Relaxed structures: IrRh2Zn

In IrRh2Zn, one Ir atom in 8 was replaced by Ni or Pt. All runs used one cell of 32 atoms, in which the atoms and the lattice relaxed.

Ni substituting for Ir in IrRh2Zn (I4/mmm), 1 in 8, relaxed in r2SCAN (VASP):
{"group": "I4/mmm", "cell": {"a": 7.63, "c": 15.024}, "sites": [["Ir", "2b", 0, 0, 0.5], ["Ir", "4c", 0, 0.5, 0], ["Ir", "8f", 0.25, 0.25, 0.25], ["Ni", "2a", 0, 0, 0], ["Rh", "16n", 0, 0.2484, 0.124], ["Rh", "16n", 0, 0.2494, 0.3753], ["Zn", "4d", 0, 0.5, 0.25], ["Zn", "4e", 0, 0, 0.2496], ["Zn", "8h", 0.248, 0.248, 0]]}

Pt substituting for Ir in IrRh2Zn (I4/mmm), 1 in 8, relaxed in r2SCAN (VASP):
{"group": "I4/mmm", "cell": {"a": 7.645, "c": 15.108}, "sites": [["Ir", "2b", 0, 0, 0.5], ["Ir", "4c", 0, 0.5, 0], ["Ir", "8f", 0.25, 0.25, 0.25], ["Pt", "2a", 0, 0, 0], ["Rh", "16n", 0, 0.2496, 0.375], ["Rh", "16n", 0, 0.2508, 0.1257], ["Zn", "4d", 0, 0.5, 0.25], ["Zn", "4e", 0, 0, 0.2499], ["Zn", "8h", 0.2492, 0.2492, 0.5]]}
